Relaxed structures: WMoS4

In WMoS4, every Mo atom was replaced by Hf or Re. Each began in the structure of WMoS4, and the atoms and the lattice relaxed within its symmetry.

WHfS4 (P-6m2), held on the lattice of WMoS4, relaxed in PBE+D3(BJ) (VASP):
{"group": "P-6m2", "cell": {"a": 3.151, "c": 12.101}, "sites": [["Hf", "1e", "2/3", "1/3", 0], ["S", "2h", "1/3", "2/3", 0.1376], ["S", "2i", "2/3", "1/3", 0.3701], ["W", "1d", "1/3", "2/3", 0.5]]}
